Relaxed structures from a DFT study of Au on Al's site in Al2O3 (R-3c)

They can include metastable forms, forms that only their symmetry keeps from distorting, and reference structures, such as a clean host or a free molecule. Many lattices were held, and may come from another functional.

A supercell with the defect (31 Al, 1 Au and 48 O atoms, charge +2), relaxed in r2SCAN:
80
Lattice="-4.7539 -8.2341 0 -9.5079 0 0 -4.7539 -2.7447 -8.6536" pbc="T T T"
Al -14.262 -8.234 -8.427
Al -9.539 -8.185 -8.445
Al -7.157 -4.168 -8.445
Al -11.826 -4.115 -8.446
O -13.352 -9.612 -7.578
O -8.55 -9.513 -7.578
O -11.159 -8.365 -7.563
O -15.909 -8.329 -7.58
O -13.521 -6.757 -7.58
O -8.782 -6.743 -7.579
O -10.957 -5.491 -7.58
O -6.189 -5.482 -7.563
O -13.47 -4.309 -7.576
O -8.783 -4.233 -7.578
O -11.173 -2.618 -7.563
O -6.501 -2.646 -7.578
Al -11.861 -6.857 -6.734
Al -7.146 -6.844 -6.734
Al -9.514 -2.767 -6.734
Au -4.753 -2.745 -6.658
Al -11.987 -9.564 -6.256
Al -16.55 -9.538 -6.257
Al -14.247 -5.6 -6.256
Al -9.507 -5.489 -6.253
O -14.965 -9.715 -5.403
O -10.307 -9.697 -5.351
O -12.629 -8.104 -5.402
O -7.859 -8.125 -5.41
O -15.191 -6.885 -5.402
O -10.428 -6.861 -5.411
O -12.613 -5.601 -5.409
O -7.858 -5.602 -5.412
O -5.463 -4.078 -5.351
O -10.236 -4.008 -5.412
O -8.05 -2.745 -5.409
O -12.752 -2.692 -5.35
Al -14.261 -8.234 -4.538
Al -9.478 -8.174 -4.539
Al -11.847 -4.172 -4.539
Al -7.197 -4.122 -4.539
Al -11.889 -6.874 -4.084
Al -7.117 -6.86 -4.084
Al -9.516 -2.735 -4.084
Al -4.753 -2.744 -3.908
O -10.956 -8.248 -3.26
O -6.395 -5.364 -3.26
O -11.17 -2.856 -3.259
O -6.207 -8.23 -3.237
O -13.531 -6.977 -3.236
O -8.767 -6.967 -3.243
O -11.157 -5.39 -3.243
O -8.597 -4.11 -3.243
O -3.824 -4.131 -3.232
O -6.418 -2.857 -3.232
O -8.784 -1.259 -3.237
O -4.016 -1.247 -3.232
Al -9.507 -5.49 -2.413
Al -4.754 -5.507 -2.404
Al -7.145 -1.364 -2.405
Al -2.36 -1.364 -2.404
Al -14.261 -8.234 -1.914
Al -9.497 -8.232 -1.912
Al -11.887 -4.127 -1.912
Al -7.137 -4.11 -1.912
O -12.613 -8.345 -1.065
O -7.853 -8.349 -1.078
O -10.225 -6.752 -1.09
O -5.483 -6.754 -1.066
O -12.81 -5.494 -1.078
O -8.055 -5.48 -1.09
O -10.241 -4.238 -1.09
O -5.485 -4.225 -1.089
O -7.86 -2.628 -1.079
O -3.107 -2.641 -1.088
O -10.426 -1.372 -1.065
O -5.668 -1.372 -1.089
Al -11.858 -6.858 -0.282
Al -7.146 -6.841 -0.282
Al -9.517 -2.77 -0.282
Al -4.753 -2.745 -0.239

A supercell with the defect (63 Al, 1 Au and 96 O atoms, charge +2), relaxed in r2SCAN:
160
Lattice="9.5079 -5.4894 -4.3268 0 10.9788 -4.3268 9.5079 5.4894 4.3268" pbc="T T T"
Au 9.508 5.489 -6.659
Al 9.522 2.634 -6.261
Al 7.028 6.905 -6.26
Al 11.974 6.929 -6.26
O 8.58 1.352 -5.406
O 6.404 2.636 -5.411
O 11.153 2.637 -5.408
O 6.215 5.491 -5.408
O 4.03 6.75 -5.41
O 13.555 6.755 -5.406
O 11.156 8.341 -5.408
O 6.389 8.361 -5.406
O 8.797 4.156 -5.35
O 11.018 5.541 -5.35
O 8.708 6.771 -5.349
Al 9.511 0.001 -4.56
Al 4.753 8.231 -4.56
Al 14.26 8.236 -4.56
Al 7.062 4.109 -4.53
Al 11.926 4.062 -4.53
Al 9.535 8.298 -4.53
Al 9.473 -2.693 -4.126
Al 7.126 1.364 -4.087
Al 11.884 1.356 -4.083
Al 4.74 5.498 -4.083
Al 14.271 5.49 -4.087
Al 2.439 9.611 -4.126
Al 7.126 9.615 -4.087
Al 11.9 9.614 -4.083
Al 16.612 9.55 -4.126
Al 9.508 5.489 -3.901
O 10.466 -4.021 -3.252
O 7.866 2.866 -3.263
O 12.601 5.379 -3.263
O 8.057 8.223 -3.263
O 0.793 9.415 -3.252
O 17.265 11.074 -3.252
O 7.853 -2.875 -3.234
O 10.232 -1.257 -3.249
O 8.053 0 -3.246
O 12.807 0 -3.246
O 5.483 1.264 -3.249
O 10.235 1.261 -3.246
O 14.99 1.261 -3.242
O 12.611 2.846 -3.24
O 3.105 2.856 -3.242
O 5.667 4.124 -3.24
O 10.437 4.105 -3.229
O 15.18 4.117 -3.249
O 3.105 5.377 -3.246
O 7.844 5.377 -3.229
O 5.483 6.973 -3.246
O 10.243 6.986 -3.229
O 14.99 6.974 -3.246
O 3.303 8.236 -3.249
O 12.806 8.233 -3.246
O 17.579 8.239 -3.234
O 5.481 9.495 -3.246
O 10.246 9.499 -3.24
O 14.989 9.49 -3.249
O 3.092 11.105 -3.234
O 7.86 11.088 -3.249
O 12.612 11.091 -3.246
O 10.429 12.351 -3.242
Al 7.13 -1.358 -2.406
Al 11.879 -1.348 -2.406
Al 4.752 2.745 -2.406
Al 9.505 2.728 -2.386
Al 14.263 2.743 -2.406
Al 2.4 6.855 -2.406
Al 7.118 6.873 -2.386
Al 11.901 6.868 -2.386
Al 16.627 6.854 -2.406
Al 4.767 10.972 -2.406
Al 9.509 10.981 -2.406
Al 14.244 10.962 -2.406
Al 4.764 0 -1.934
Al 9.505 0.003 -1.921
Al 14.258 0 -1.925
Al 2.379 4.12 -1.925
Al 7.126 4.119 -1.895
Al 11.885 4.112 -1.895
Al 16.634 4.126 -1.934
Al 4.758 8.235 -1.921
Al 9.512 8.237 -1.895
Al 14.261 8.23 -1.921
Al 7.126 12.343 -1.934
Al 11.886 12.348 -1.925
O 3.84 -1.369 -1.084
O 8.588 -1.374 -1.084
O 13.338 -1.376 -1.084
O 1.644 -0.108 -1.06
O 6.406 -0.11 -1.086
O 11.155 -0.114 -1.082
O 15.911 -0.115 -1.082
O 4.039 1.483 -1.088
O 8.777 1.485 -1.085
O 13.534 1.485 -1.081
O 18.287 1.478 -1.061
O 1.452 2.746 -1.082
O 6.214 2.744 -1.084
O 10.962 2.742 -1.075
O 15.712 2.757 -1.088
O 4.027 4.005 -1.081
O 8.781 4.008 -1.081
O 13.532 4.01 -1.084
O 18.281 4.01 -1.084
O 1.647 5.605 -1.084
O 6.402 5.604 -1.075
O 11.154 5.601 -1.081
O 15.908 5.603 -1.086
O 3.832 6.865 -1.082
O 8.588 6.859 -1.081
O 13.341 6.859 -1.084
O 6.405 8.124 -1.084
O 11.16 8.122 -1.075
O 4.023 9.717 -1.084
O 8.777 9.714 -1.084
O 13.537 9.717 -1.082
O 6.209 10.975 -1.086
O 10.963 10.978 -1.081
O 8.772 12.229 -1.088
O 6.402 13.827 -1.084
O 11.16 13.837 -1.082
O 8.592 15.098 -1.061
Al 2.408 1.381 -0.288
Al 16.616 1.395 -0.288
Al 9.5 13.692 -0.288
Al 7.132 1.371 -0.243
Al 11.883 1.371 -0.24
Al 4.753 5.491 -0.24
Al 9.508 5.489 -0.23
Al 14.263 5.491 -0.243
Al 7.129 9.606 -0.243
Al 11.887 9.606 -0.24
Al 9.509 2.743 0.248
Al 4.768 2.753 0.234
Al 14.248 2.753 0.234
Al 7.129 6.861 0.248
Al 11.886 6.864 0.248
Al 9.508 10.962 0.234
O 5.672 1.372 1.078
O 15.172 1.365 1.074
O 3.105 2.646 1.074
O 7.86 2.634 1.084
O 12.612 2.633 1.082
O 5.482 4.229 1.082
O 10.233 4.229 1.089
O 14.992 4.227 1.078
O 8.054 5.491 1.089
O 12.805 5.49 1.084
O 10.237 6.748 1.089
O 7.859 8.344 1.084
O 10.429 9.606 1.082
O 7.86 10.87 1.078
O 10.247 12.456 1.074
Al 7.129 4.118 1.906
Al 11.885 4.115 1.906
Al 9.509 8.235 1.906
Al 9.508 5.489 2.404

A supercell with the defect (31 Al, 1 Au and 48 O atoms, charge +2), relaxed in HSE06:
80
Lattice="-4.7509 -8.2288 0 -9.5018 0 0 -4.7509 -2.7429 -8.6486" pbc="T T T"
Al -14.253 -8.229 -8.418
Al -9.533 -8.183 -8.438
Al -7.151 -4.164 -8.438
Al -11.822 -4.11 -8.438
O -13.342 -9.608 -7.574
O -8.559 -9.525 -7.568
O -11.155 -8.359 -7.559
O -15.902 -8.325 -7.575
O -13.514 -6.75 -7.576
O -8.779 -6.74 -7.573
O -10.951 -5.485 -7.574
O -6.186 -5.48 -7.559
O -13.47 -4.284 -7.566
O -8.776 -4.23 -7.572
O -11.166 -2.615 -7.56
O -6.475 -2.648 -7.568
Al -11.854 -6.851 -6.731
Al -7.143 -6.84 -6.731
Al -9.508 -2.766 -6.731
Au -4.75 -2.743 -6.64
Al -11.981 -9.557 -6.253
Al -16.539 -9.531 -6.254
Al -14.238 -5.598 -6.253
Al -9.502 -5.486 -6.248
O -14.956 -9.709 -5.399
O -10.294 -9.698 -5.361
O -12.621 -8.099 -5.399
O -7.856 -8.12 -5.406
O -15.182 -6.88 -5.399
O -10.422 -6.857 -5.408
O -12.606 -5.596 -5.406
O -7.853 -5.598 -5.408
O -5.457 -4.065 -5.36
O -10.231 -4.004 -5.409
O -12.756 -2.693 -5.359
O -8.044 -2.743 -5.406
Al -14.253 -8.229 -4.535
Al -9.473 -8.169 -4.536
Al -11.84 -4.17 -4.536
Al -7.193 -4.12 -4.536
Al -11.882 -6.871 -4.079
Al -7.113 -6.854 -4.079
Al -9.511 -2.733 -4.079
Al -4.75 -2.742 -3.893
O -10.947 -8.242 -3.258
O -6.393 -5.359 -3.258
O -11.165 -2.856 -3.257
O -6.203 -8.225 -3.234
O -13.523 -6.972 -3.233
O -8.762 -6.963 -3.24
O -11.152 -5.387 -3.24
O -8.592 -4.106 -3.24
O -3.823 -4.129 -3.23
O -6.415 -2.854 -3.23
O -8.779 -1.258 -3.234
O -4.013 -1.246 -3.23
Al -9.502 -5.486 -2.411
Al -4.754 -5.505 -2.403
Al -7.141 -1.36 -2.403
Al -2.357 -1.365 -2.403
Al -14.253 -8.229 -1.911
Al -9.491 -8.226 -1.908
Al -11.88 -4.125 -1.907
Al -7.134 -4.107 -1.908
O -12.605 -8.339 -1.066
O -7.847 -8.344 -1.074
O -10.219 -6.748 -1.088
O -5.481 -6.749 -1.066
O -12.804 -5.491 -1.074
O -8.052 -5.476 -1.088
O -10.235 -4.237 -1.088
O -5.482 -4.222 -1.087
O -7.856 -2.624 -1.075
O -3.106 -2.639 -1.087
O -10.42 -1.373 -1.066
O -5.665 -1.371 -1.087
Al -11.851 -6.855 -0.282
Al -7.142 -6.836 -0.282
Al -9.513 -2.768 -0.282
Al -4.751 -2.743 -0.238

A supercell with the defect (31 Al, 1 Au and 48 O atoms, charge +2), relaxed in PBEsol:
80
Lattice="-4.7727 -8.2666 0 -9.5455 0 0 -4.7727 -2.7555 -8.6721" pbc="T T T"
Al -9.577 -8.22 -8.458
Al -7.184 -4.183 -8.458
Al -11.876 -4.13 -8.459
Al -14.319 -8.267 -8.442
O -13.402 -9.651 -7.595
O -8.586 -9.557 -7.588
O -15.975 -8.364 -7.597
O -11.205 -8.399 -7.579
O -13.576 -6.78 -7.598
O -8.819 -6.768 -7.594
O -10.999 -5.512 -7.595
O -6.213 -5.504 -7.579
O -13.528 -4.321 -7.587
O -8.818 -4.251 -7.593
O -6.521 -2.655 -7.588
O -11.219 -2.627 -7.579
Al -11.909 -6.884 -6.751
Al -7.175 -6.871 -6.752
Al -9.553 -2.778 -6.751
Au -4.772 -2.756 -6.667
Al -16.619 -9.577 -6.267
Al -12.032 -9.603 -6.266
Al -14.304 -5.619 -6.266
Al -9.546 -5.511 -6.263
O -15.023 -9.756 -5.416
O -10.346 -9.74 -5.362
O -7.889 -8.155 -5.421
O -12.679 -8.134 -5.414
O -15.253 -6.912 -5.414
O -10.471 -6.888 -5.422
O -12.662 -5.625 -5.42
O -7.889 -5.625 -5.423
O -5.482 -4.089 -5.362
O -10.277 -4.022 -5.423
O -8.085 -2.755 -5.42
O -12.81 -2.702 -5.36
Al -14.318 -8.267 -4.551
Al -9.515 -8.208 -4.553
Al -11.896 -4.189 -4.552
Al -7.225 -4.137 -4.552
Al -11.937 -6.901 -4.09
Al -7.146 -6.886 -4.09
Al -9.554 -2.746 -4.09
Al -4.772 -2.755 -3.913
O -10.997 -8.282 -3.269
O -6.421 -5.382 -3.268
O -11.218 -2.869 -3.268
O -6.23 -8.262 -3.243
O -13.585 -7.006 -3.242
O -8.803 -6.996 -3.248
O -11.204 -5.411 -3.248
O -8.631 -4.125 -3.248
O -3.838 -4.149 -3.239
O -6.446 -2.87 -3.238
O -8.821 -1.263 -3.243
O -4.032 -1.248 -3.239
Al -9.545 -5.511 -2.421
Al -4.774 -5.529 -2.411
Al -7.175 -1.369 -2.412
Al -2.37 -1.37 -2.411
Al -14.318 -8.267 -1.915
Al -9.534 -8.265 -1.912
Al -11.936 -4.144 -1.912
Al -7.166 -4.125 -1.912
O -12.663 -8.38 -1.067
O -7.882 -8.384 -1.078
O -10.265 -6.778 -1.092
O -5.504 -6.779 -1.068
O -12.864 -5.517 -1.078
O -8.09 -5.501 -1.092
O -10.282 -4.257 -1.092
O -5.506 -4.243 -1.091
O -7.892 -2.635 -1.079
O -3.119 -2.649 -1.091
O -10.47 -1.377 -1.067
O -5.693 -1.377 -1.091
Al -11.906 -6.887 -0.284
Al -7.173 -6.868 -0.285
Al -9.557 -2.779 -0.285
Al -4.773 -2.756 -0.242
